Crystal record: Ta2Ti5 (I4/mmm)

Ta2Ti5 was derived from Ta2Nb5 (I4/mmm) by replacing Nb by Ti.

The geometry is from r2SCAN (our DFT code, 500 eV cutoff) under symmetry constraints. Values from the hybrid HSE06 (our DFT code), PBEsol (our DFT code) and the machine-learned potential PET-OMAD-S follow a separate relaxation.

Computing times, on virtual CPUs of a shared AMD EPYC server
Method | k-points | One run
r2SCAN (our DFT code) | 10×10×10 | 60 s on 1 CPU
PBEsol (our DFT code) | 10×10×10 | 32 s on 1 CPU
r2SCAN+D3(BJ)-ATM (our DFT code) | 10×10×10 | 47 s on 1 CPU
rMS-RPBEl (VASP) | 10×10×10 | not given
HSE06 (our DFT code) | 8×8×8 | 36 s on 8 CPUs
PET-OMAD-S | n/a | under 1 s on 1 CPU
One run is the wall time to compute the 7-atom cell from scratch, at fixed geometry with those k-points, plus any analysis of its bands, orbitals and charges, which differs between methods.

A machine-learned potential finds that this structure, once disturbed, distorts and gains at least 35 meV per atom. HSE06 tends to make a metal's bands too wide and its moments too large, so a GGA is often nearer to measurement. The density of states is a broadened average over interpolated bands, and can be 20% or more from the value at the Fermi level itself.

{"space_group": "I4/mmm (No. 139)", "abc_angstrom": [3.357, 3.357, 21.64], "angles": [90, 90, 90], "sites": [["Ti", "2a", 0, 0, 0], ["Ti", "4e", 0, 0, 0.1412], ["Ti", "4e", 0, 0, 0.4327], ["Ta", "4e", 0, 0, 0.2855]]}

Formation energy (eV/atom): r2SCAN gives 0.104, HSE06 gives 0.155, PBEsol gives 0.082, PET-OMAD-S gives 0.074
Volume per atom (Å³): r2SCAN gives 17.42, HSE06 gives 17.48, PBEsol gives 16.84, PET-OMAD-S gives 16.81
Bulk modulus (GPa): PBEsol gives 132, PET-OMAD-S gives 112
Density of states at E_F (states/eV per atom): r2SCAN gives 1.89, HSE06 gives 1.45, PBEsol gives 1.92
Highest phonon at Γ (cm⁻¹): r2SCAN gives 236, HSE06 gives 238, PBEsol gives 245, PET-OMAD-S gives 240

It has no band gap in r2SCAN, and the states at the Fermi level are mainly Ti d. It has none in HSE06 either.

At 0 K, r2SCAN finds no imaginary vibration at the zone centre, though HSE06 finds it unstable, with imaginary vibration at the zone centre (down to 58i cm⁻¹). In r2SCAN it is unstable against its elements.